HfTi3Rh4As4 (P-43m)

HfTi3Rh4As4 was modelled from TiRhAs (F-43m) by replacing 25% of the Ti by Hf in an ordered pattern.

HSE06: hybrid DFT, gave the structure
r2SCAN: meta-GGA DFT, relaxed for itself
PET-OMAD-S: machine-learned potential, relaxed for itself
r2SCAN+rVV10: meta-GGA DFT, relaxed for itself

Computing times, on virtual CPUs of a shared AMD EPYC server
Method | k-points | One run
HSE06 | 4×4×4 | 89 s on 2 CPUs
r2SCAN | 4×4×4 | 31 s on 1 CPU
r2SCAN+rVV10 | 4×4×4 | 19 s on 1 CPU
PET-OMAD-S | n/a | under 1 s on 1 CPU
One run is the wall time to compute the 12-atom cell from scratch, at fixed geometry with those k-points, plus any analysis of its bands, orbitals and charges, which differs between methods.

The crystal is cubic (P-43m). Its primitive cell in fractional coordinates:
a, b, c = 5.882, 5.882, 5.882 Å; α, β, γ = 90°, 90°, 90°
Hf 0 0 0
Ti 0 0.5 0.5
Ti 0.5 0 0.5
Ti 0.5 0.5 0
As 0.5 0.5 0.5
As 0.5 0 0
As 0 0.5 0
As 0 0 0.5
Rh 0.255 0.745 0.745
Rh 0.255 0.255 0.255
Rh 0.745 0.745 0.255
Rh 0.745 0.255 0.745

Property | HSE06 | r2SCAN | PET-OMAD-S | r2SCAN+rVV10
Band gap (eV) | 1.60 | 1.02 | n/a | 1.02
Formation energy (eV/atom) | −1.167 | −1.029 | −0.906 | −1.021
Volume per atom (Å³) | 16.96 | 17.16 | 16.92 | 17.02
Bulk modulus (GPa) | n/a | n/a | 158 | n/a
Harmonic-mean electron mass (m_e) | n/a | 0.629 | n/a | 0.623
Harmonic-mean hole mass (m_e) | n/a | 0.47 | n/a | 0.48
Shear modulus (GPa) | n/a | n/a | 57 | n/a

In HSE06 the gap is direct in this ordered cell.

At 0 K, HSE06 finds no imaginary vibration at the zone centre. Its HSE06 energy of mixing from TiRhAs and HfRhAs in the F-43m structure is +8 meV/atom.